Relaxed structures: Ga5BP6

In Ga5BP6, one P atom in 18 (site 3 of 6) was replaced by C, Si or S. All runs used one cell of 36 atoms, in which the atoms and the lattice relaxed.

Ga5BP6 (P3m1), relaxed in LDA (GPAW):
{"group": "P3m1", "cell": {"a": 3.724, "c": 18.598}, "sites": [["B", "1c", "2/3", "1/3", 0.663], ["Ga", "1b", "1/3", "2/3", 0.1665], ["Ga", "1b", "1/3", "2/3", 0.5102], ["Ga", "1b", "1/3", "2/3", 0.8222], ["Ga", "1c", "2/3", "1/3", 0.3384], ["Ga", "1c", "2/3", "1/3", 0.9943], ["P", "1b", "1/3", "2/3", 0.0402], ["P", "1b", "1/3", "2/3", 0.3843], ["P", "1b", "1/3", "2/3", 0.6953], ["P", "1c", "2/3", "1/3", 0.2123], ["P", "1c", "2/3", "1/3", 0.5572], ["P", "1c", "2/3", "1/3", 0.8682]]}

C substituting for P (site 3 of 6) in Ga5BP6 (P3m1), 1 in 18, relaxed in r2SCAN (VASP):
{"group": "P31m", "cell": {"a": 6.401, "c": 18.525}, "sites": [["B", "3c", 0, 0.6711, 0.3405], ["C", "1a", 0, 0, 0.6151], ["Ga", "1a", 0, 0, 0.1781], ["Ga", "1a", 0, 0, 0.5075], ["Ga", "1a", 0, 0, 0.8343], ["Ga", "2b", "1/3", "2/3", 0.1793], ["Ga", "2b", "1/3", "2/3", 0.4938], ["Ga", "2b", "1/3", "2/3", 0.8279], ["Ga", "3c", 0, 0.6639, 0.0048], ["Ga", "3c", 0, 0.7083, 0.6537], ["P", "1a", 0, 0, 0.3055], ["P", "1a", 0, 0, 0.9601], ["P", "2b", "1/3", "2/3", 0.3065], ["P", "2b", "1/3", "2/3", 0.6181], ["P", "2b", "1/3", "2/3", 0.956], ["P", "3c", 0, 0.6655, 0.1315], ["P", "3c", 0, 0.6728, 0.7827], ["P", "3c", 0, 0.6731, 0.4469]]}

C substituting for P (site 3 of 6) in Ga5BP6 (P3m1), 1 in 18, relaxed in PBEsol (VASP):
{"group": "P31m", "cell": {"a": 6.373, "c": 18.484}, "sites": [["B", "3c", 0, 0.6708, 0.3401], ["C", "1a", 0, 0, 0.6148], ["Ga", "1a", 0, 0, 0.1785], ["Ga", "1a", 0, 0, 0.5075], ["Ga", "1a", 0, 0, 0.8346], ["Ga", "2b", "1/3", "2/3", 0.1801], ["Ga", "2b", "1/3", "2/3", 0.4939], ["Ga", "2b", "1/3", "2/3", 0.8276], ["Ga", "3c", 0, 0.6634, 0.0051], ["Ga", "3c", 0, 0.7091, 0.6533], ["P", "1a", 0, 0, 0.3059], ["P", "1a", 0, 0, 0.9603], ["P", "2b", "1/3", "2/3", 0.3073], ["P", "2b", "1/3", "2/3", 0.6183], ["P", "2b", "1/3", "2/3", 0.9556], ["P", "3c", 0, 0.6651, 0.1317], ["P", "3c", 0, 0.6733, 0.7821], ["P", "3c", 0, 0.6737, 0.4466]]}

Si substituting for P (site 3 of 6) in Ga5BP6 (P3m1), 1 in 18, relaxed in r2SCAN (VASP):
{"group": "P31m", "cell": {"a": 6.472, "c": 18.732}, "sites": [["B", "3c", 0, 0.664, 0.3366], ["Ga", "1a", 0, 0, 0.1772], ["Ga", "1a", 0, 0, 0.49], ["Ga", "1a", 0, 0, 0.8329], ["Ga", "2b", "1/3", "2/3", 0.1765], ["Ga", "2b", "1/3", "2/3", 0.4902], ["Ga", "2b", "1/3", "2/3", 0.8353], ["Ga", "3c", 0, 0.666, 0.6634], ["Ga", "3c", 0, 0.6677, 0.0056], ["P", "1a", 0, 0, 0.3032], ["P", "1a", 0, 0, 0.9591], ["P", "2b", "1/3", "2/3", 0.3027], ["P", "2b", "1/3", "2/3", 0.616], ["P", "2b", "1/3", "2/3", 0.9607], ["P", "3c", 0, 0.6638, 0.7888], ["P", "3c", 0, 0.6668, 0.4423], ["P", "3c", 0, 0.6672, 0.1312], ["Si", "1a", 0, 0, 0.6151]]}

Si substituting for P (site 3 of 6) in Ga5BP6 (P3m1), 1 in 18, relaxed in PBEsol (VASP):
{"group": "P31m", "cell": {"a": 6.445, "c": 18.696}, "sites": [["B", "3c", 0, 0.6642, 0.336], ["Ga", "1a", 0, 0, 0.1778], ["Ga", "1a", 0, 0, 0.4895], ["Ga", "1a", 0, 0, 0.8329], ["Ga", "2b", "1/3", "2/3", 0.1771], ["Ga", "2b", "1/3", "2/3", 0.4899], ["Ga", "2b", "1/3", "2/3", 0.8356], ["Ga", "3c", 0, 0.6658, 0.6634], ["Ga", "3c", 0, 0.6679, 0.0061], ["P", "1a", 0, 0, 0.3037], ["P", "1a", 0, 0, 0.9591], ["P", "2b", "1/3", "2/3", 0.3032], ["P", "2b", "1/3", "2/3", 0.6156], ["P", "2b", "1/3", "2/3", 0.9609], ["P", "3c", 0, 0.6636, 0.7886], ["P", "3c", 0, 0.6669, 0.4418], ["P", "3c", 0, 0.6673, 0.1314], ["Si", "1a", 0, 0, 0.6147]]}

S substituting for P (site 3 of 6) in Ga5BP6 (P3m1), 1 in 18, relaxed in r2SCAN (VASP):
{"group": "P31m", "cell": {"a": 6.492, "c": 18.619}, "sites": [["B", "3c", 0, 0.6647, 0.336], ["Ga", "1a", 0, 0, 0.1779], ["Ga", "1a", 0, 0, 0.4829], ["Ga", "1a", 0, 0, 0.8348], ["Ga", "2b", "1/3", "2/3", 0.1778], ["Ga", "2b", "1/3", "2/3", 0.4879], ["Ga", "2b", "1/3", "2/3", 0.8345], ["Ga", "3c", 0, 0.6578, 0.6634], ["Ga", "3c", 0, 0.6664, 0.0062], ["P", "1a", 0, 0, 0.3047], ["P", "1a", 0, 0, 0.9605], ["P", "2b", "1/3", "2/3", 0.3044], ["P", "2b", "1/3", "2/3", 0.6147], ["P", "2b", "1/3", "2/3", 0.9602], ["P", "3c", 0, 0.6639, 0.4431], ["P", "3c", 0, 0.6667, 0.1322], ["P", "3c", 0, 0.6674, 0.7886], ["S", "1a", 0, 0, 0.6153]]}

S substituting for P (site 3 of 6) in Ga5BP6 (P3m1), 1 in 18, relaxed in PBEsol (VASP):
{"group": "P31m", "cell": {"a": 6.464, "c": 18.573}, "sites": [["B", "3c", 0, 0.665, 0.3354], ["Ga", "1a", 0, 0, 0.1785], ["Ga", "1a", 0, 0, 0.4828], ["Ga", "1a", 0, 0, 0.8352], ["Ga", "2b", "1/3", "2/3", 0.1783], ["Ga", "2b", "1/3", "2/3", 0.4876], ["Ga", "2b", "1/3", "2/3", 0.8346], ["Ga", "3c", 0, 0.6586, 0.6633], ["Ga", "3c", 0, 0.6663, 0.0066], ["P", "1a", 0, 0, 0.3053], ["P", "1a", 0, 0, 0.9608], ["P", "2b", "1/3", "2/3", 0.305], ["P", "2b", "1/3", "2/3", 0.6142], ["P", "2b", "1/3", "2/3", 0.9603], ["P", "3c", 0, 0.6637, 0.4425], ["P", "3c", 0, 0.6667, 0.1325], ["P", "3c", 0, 0.6675, 0.7885], ["S", "1a", 0, 0, 0.6147]]}

S substituting for P (site 3 of 6) in Ga5BP6 (P3m1), 1 in 18, relaxed in LDA (GPAW):
{"group": "P31m", "cell": {"a": 6.459, "c": 18.574}, "sites": [["B", "3c", 0, 0.6651, 0.3356], ["Ga", "1a", 0, 0, 0.179], ["Ga", "1a", 0, 0, 0.483], ["Ga", "1a", 0, 0, 0.8353], ["Ga", "2b", "1/3", "2/3", 0.1789], ["Ga", "2b", "1/3", "2/3", 0.4873], ["Ga", "2b", "1/3", "2/3", 0.8345], ["Ga", "3c", 0, 0.6597, 0.663], ["Ga", "3c", 0, 0.6662, 0.0068], ["P", "1a", 0, 0, 0.3058], ["P", "1a", 0, 0, 0.9609], ["P", "2b", "1/3", "2/3", 0.3056], ["P", "2b", "1/3", "2/3", 0.6139], ["P", "2b", "1/3", "2/3", 0.9602], ["P", "3c", 0, 0.664, 0.4419], ["P", "3c", 0, 0.6666, 0.1328], ["P", "3c", 0, 0.6677, 0.7883], ["S", "1a", 0, 0, 0.6142]]}
